GaInBAs3 (P63mc)

This crystal was derived from GaAlBN3 (P63mc; itself made from BN by substitution) by replacing N by As, then replacing Al by In.

PBE+D3(BJ): plane-wave DFT (GPAW), gave the structure

Computing times, on virtual CPUs of a shared server
Method | k-points | One run
PBE+D3(BJ) (GPAW) | 11×11×2 | 2 min on 4 CPUs
One run is the wall time to compute the 12-atom cell from scratch, at fixed geometry with those k-points, plus any analysis of its bands, orbitals and charges, which differs between methods.

A machine-learned potential finds that this structure, once disturbed, distorts and gains at least 72 meV per atom. The density of states is a broadened average over interpolated bands, and can be 20% or more from the value at the Fermi level itself.

Method | Formation energy (eV/atom) | Volume per atom (Å³) | Density of states within 0.4 eV of E_F (states/eV per atom)
PBE+D3(BJ) | 0.240 | 18.57 | 0.40

It has no band gap in PBE+D3(BJ).

In PBE+D3(BJ) it is unstable against its elements.

The crystal is hexagonal (P63mc). Its primitive cell in extended XYZ format, in Å:
12
Lattice="3.4851 0 0 -1.7426 3.0182 0 0 0 21.1813" pbc="T T T"
B 0 0 2.039
B 0 0 12.629
As 1.743 1.006 1.433
As 0 2.012 6.283
As 1.743 1.006 9.631
As 0 2.012 12.023
As 1.743 1.006 16.874
As 0 2.012 20.222
In 0 0 4.331
In 0 0 14.922
Ga 0 0 8.055
Ga 0 0 18.645